Relaxed structures: NbS

In NbS, one Nb atom in 18 was replaced by Mo, Hf or Bi. All runs used one cell of 36 atoms, in which the atoms and the lattice relaxed.

NbS (P3m1), relaxed in r2SCAN:
{"group": "P3m1", "cell": {"a": 3.3, "c": 3.315}, "sites": [["Nb", "1a", 0, 0, 0.0003], ["S", "1c", "2/3", "1/3", 0.4997]]}

NbS (P3m1), relaxed in HSE06:
{"group": "P3m1", "cell": {"a": 3.27, "c": 3.292}, "sites": [["Nb", "1a", 0, 0, 0.0003], ["S", "1c", "2/3", "1/3", 0.4997]]}

NbS (P3m1), relaxed in HISS:
{"group": "P3m1", "cell": {"a": 3.26, "c": 3.288}, "sites": [["Nb", "1a", 0, 0, 0.0003], ["S", "1c", "2/3", "1/3", 0.4997]]}

Mo substituting for Nb in NbS (P3m1), 1 in 18, relaxed in r2SCAN:
{"group": "R3m", "cell": {"a": 9.886, "c": 19.857}, "sites": [["Mo", "3a", 0, 0, 0], ["Nb", "3a", 0, 0, 0.1658], ["Nb", "3a", 0, 0, 0.3331], ["Nb", "3a", 0, 0, 0.4999], ["Nb", "3a", 0, 0, 0.667], ["Nb", "3a", 0, 0, 0.8343], ["Nb", "18c", 0.0006, 0.3339, 0.5], ["Nb", "18c", 0.0011, 0.3343, 0.6667], ["S", "9b", 0.2209, 0.1104, 0.0833], ["S", "9b", 0.2209, 0.1105, 0.9165], ["S", "9b", 0.2221, 0.4442, 0.9167], ["S", "9b", 0.2221, 0.1111, 0.5835], ["S", "9b", 0.2221, 0.4443, "1/12"], ["S", "9b", 0.2221, 0.1111, 0.7498]]}

Mo substituting for Nb in NbS (P3m1), 1 in 18, relaxed in PBEsol:
{"group": "R3m", "cell": {"a": 9.78, "c": 19.694}, "sites": [["Mo", "3a", 0, 0, 0.0001], ["Nb", "3a", 0, 0, 0.1659], ["Nb", "3a", 0, 0, 0.333], ["Nb", "3a", 0, 0, 0.4999], ["Nb", "3a", 0, 0, 0.667], ["Nb", "3a", 0, 0, 0.8342], ["Nb", "18c", 0.0001, 0.3324, 0.0001], ["Nb", "18c", 0.0005, 0.3338, 0.5], ["S", "9b", 0.2209, 0.1104, 0.0833], ["S", "9b", 0.2209, 0.1104, 0.9166], ["S", "9b", 0.2221, 0.4443, 0.9166], ["S", "9b", 0.2221, 0.1111, 0.5835], ["S", "9b", 0.2222, 0.4443, 0.0833], ["S", "9b", 0.2222, 0.1111, 0.7498]]}

Mo substituting for Nb in NbS (P3m1), 1 in 18, relaxed in HSE06:
{"group": "R3m", "cell": {"a": 9.796, "c": 19.72}, "sites": [["Mo", "3a", 0, 0, 0.9999], ["Nb", "3a", 0, 0, 0.1657], ["Nb", "3a", 0, 0, 0.333], ["Nb", "3a", 0, 0, 0.4999], ["Nb", "3a", 0, 0, 0.6671], ["Nb", "3a", 0, 0, 0.8343], ["Nb", "18c", 0.0006, 0.3339, 0.5001], ["Nb", "18c", 0.0013, 0.3345, 0.6668], ["S", "9b", 0.2207, 0.1104, 0.9164], ["S", "9b", 0.2207, 0.1104, 0.0834], ["S", "9b", 0.2221, 0.1111, 0.5835], ["S", "9b", 0.2221, 0.4442, 0.9167], ["S", "9b", 0.2221, 0.4442, 0.0834], ["S", "9b", 0.2222, 0.1111, 0.7497]]}

Mo substituting for Nb in NbS (P3m1), 1 in 18, relaxed in HISS:
{"group": "R3m", "cell": {"a": 9.766, "c": 19.698}, "sites": [["Mo", "3a", 0, 0, 0.9997], ["Nb", "3a", 0, 0, 0.1656], ["Nb", "3a", 0, 0, 0.3329], ["Nb", "3a", 0, 0, 0.4998], ["Nb", "3a", 0, 0, 0.667], ["Nb", "3a", 0, 0, 0.8343], ["Nb", "18c", 0.0001, 0.3327, 0.8334], ["Nb", "18c", 0.0015, 0.3347, 0.6668], ["S", "9b", 0.2205, 0.1103, 0.0834], ["S", "9b", 0.2206, 0.1103, 0.9163], ["S", "9b", 0.2221, 0.4441, 0.0834], ["S", "9b", 0.2221, 0.4442, 0.9168], ["S", "9b", 0.2222, 0.1111, 0.5835], ["S", "9b", 0.2222, 0.1111, 0.7496]]}

Hf substituting for Nb in NbS (P3m1), 1 in 18, relaxed in r2SCAN:
{"group": "R3m", "cell": {"a": 9.918, "c": 19.914}, "sites": [["Hf", "3a", 0, 0, 0.9999], ["Nb", "3a", 0, 0, 0.1671], ["Nb", "3a", 0, 0, 0.3334], ["Nb", "3a", 0, 0, 0.5], ["Nb", "3a", 0, 0, 0.6669], ["Nb", "3a", 0, 0, 0.8327], ["Nb", "18c", 0.0006, 0.3355, 0], ["Nb", "18c", 0.0011, 0.3337, 0.1667], ["S", "9b", 0.2211, 0.4422, 0.5835], ["S", "9b", 0.2213, 0.4425, 0.7501], ["S", "9b", 0.2216, 0.1108, 0.583], ["S", "9b", 0.2219, 0.1109, 0.4164], ["S", "9b", 0.2221, 0.4442, 0.4171], ["S", "9b", 0.2222, 0.4443, 0.9164]]}

Hf substituting for Nb in NbS (P3m1), 1 in 18, relaxed in PBEsol:
{"group": "R3m", "cell": {"a": 9.814, "c": 19.746}, "sites": [["Hf", "3a", 0, 0, 0.9999], ["Nb", "3a", 0, 0, 0.1671], ["Nb", "3a", 0, 0, 0.3333], ["Nb", "3a", 0, 0, 0.5001], ["Nb", "3a", 0, 0, 0.6668], ["Nb", "3a", 0, 0, 0.8328], ["Nb", "18c", 0.0003, 0.3355, 0], ["Nb", "18c", 0.001, 0.3338, 0.1667], ["S", "9b", 0.2211, 0.4421, 0.5834], ["S", "9b", 0.2212, 0.4424, 0.7502], ["S", "9b", 0.2216, 0.1108, 0.583], ["S", "9b", 0.2219, 0.1109, 0.4164], ["S", "9b", 0.2221, 0.4442, 0.9164], ["S", "9b", 0.2222, 0.4443, 0.4171]]}

Hf substituting for Nb in NbS (P3m1), 1 in 18, relaxed in HSE06:
{"group": "R3m", "cell": {"a": 9.835, "c": 19.78}, "sites": [["Hf", "3a", 0, 0, 0.9999], ["Nb", "3a", 0, 0, 0.167], ["Nb", "3a", 0, 0, 0.3333], ["Nb", "3a", 0, 0, 0.5003], ["Nb", "3a", 0, 0, 0.6667], ["Nb", "3a", 0, 0, 0.8328], ["Nb", "18c", 0.0007, 0.3361, 0.0001], ["Nb", "18c", 0.0014, 0.334, 0.1667], ["S", "9b", 0.2207, 0.4414, 0.5834], ["S", "9b", 0.2209, 0.4418, 0.7502], ["S", "9b", 0.2216, 0.1108, 0.4163], ["S", "9b", 0.2217, 0.1108, 0.583], ["S", "9b", 0.2221, 0.4442, 0.9163], ["S", "9b", 0.2222, 0.4444, 0.4172]]}

Bi substituting for Nb in NbS (P3m1), 1 in 18, relaxed in r2SCAN:
{"group": "R3m", "cell": {"a": 9.988, "c": 20.135}, "sites": [["Bi", "3a", 0, 0, 0.0007], ["Nb", "3a", 0, 0, 0.1684], ["Nb", "3a", 0, 0, 0.333], ["Nb", "3a", 0, 0, 0.4997], ["Nb", "3a", 0, 0, 0.6674], ["Nb", "3a", 0, 0, 0.8324], ["Nb", "18c", 0.005, 0.3371, 0.1664], ["Nb", "18c", 0.0077, 0.3334, 0.3333], ["S", "9b", 0.2155, 0.431, 0.5783], ["S", "9b", 0.2157, 0.4314, 0.7558], ["S", "9b", 0.2198, 0.1099, 0.5826], ["S", "9b", 0.2207, 0.1103, 0.4151], ["S", "9b", 0.2219, 0.4438, 0.9173], ["S", "9b", 0.2222, 0.4444, 0.4174]]}

Bi substituting for Nb in NbS (P3m1), 1 in 18, relaxed in PBEsol:
{"group": "R3m", "cell": {"a": 9.879, "c": 19.961}, "sites": [["Bi", "3a", 0, 0, 0.0006], ["Nb", "3a", 0, 0, 0.168], ["Nb", "3a", 0, 0, 0.3329], ["Nb", "3a", 0, 0, 0.4996], ["Nb", "3a", 0, 0, 0.6675], ["Nb", "3a", 0, 0, 0.8327], ["Nb", "18c", 0.005, 0.337, 0.1665], ["Nb", "18c", 0.0076, 0.3339, 0.3334], ["S", "9b", 0.2153, 0.4305, 0.5787], ["S", "9b", 0.2154, 0.4308, 0.7553], ["S", "9b", 0.2196, 0.1098, 0.5827], ["S", "9b", 0.2207, 0.1103, 0.4151], ["S", "9b", 0.2219, 0.4438, 0.9171], ["S", "9b", 0.2222, 0.4444, 0.4177]]}

Bi substituting for Nb in NbS (P3m1), 1 in 18, relaxed in HSE06:
{"group": "R3m", "cell": {"a": 9.904, "c": 19.982}, "sites": [["Bi", "3a", 0, 0, 0.0006], ["Nb", "3a", 0, 0, 0.1682], ["Nb", "3a", 0, 0, 0.3331], ["Nb", "3a", 0, 0, 0.4999], ["Nb", "3a", 0, 0, 0.6674], ["Nb", "3a", 0, 0, 0.8329], ["Nb", "18c", 0, 0.341, 0], ["Nb", "18c", 0.005, 0.3371, 0.1664], ["S", "9b", 0.2152, 0.4304, 0.5786], ["S", "9b", 0.2157, 0.4313, 0.7556], ["S", "9b", 0.2198, 0.1099, 0.5825], ["S", "9b", 0.2203, 0.1102, 0.415], ["S", "9b", 0.2219, 0.4438, 0.9173], ["S", "9b", 0.2222, 0.1111, 0.751]]}

Bi substituting for Nb in NbS (P3m1), 1 in 18, relaxed in HISS:
{"group": "R3m", "cell": {"a": 9.876, "c": 19.968}, "sites": [["Bi", "3a", 0, 0, 0.0005], ["Nb", "3a", 0, 0, 0.1682], ["Nb", "3a", 0, 0, 0.333], ["Nb", "3a", 0, 0, 0.5001], ["Nb", "3a", 0, 0, 0.6674], ["Nb", "3a", 0, 0, 0.833], ["Nb", "18c", 0.0001, 0.3421, 0.0001], ["Nb", "18c", 0.0056, 0.3375, 0.1662], ["S", "9b", 0.215, 0.4301, 0.5787], ["S", "9b", 0.2158, 0.4316, 0.7555], ["S", "9b", 0.2196, 0.1098, 0.5824], ["S", "9b", 0.22, 0.11, 0.4149], ["S", "9b", 0.2218, 0.1109, 0.7513], ["S", "9b", 0.2219, 0.4437, 0.9171]]}
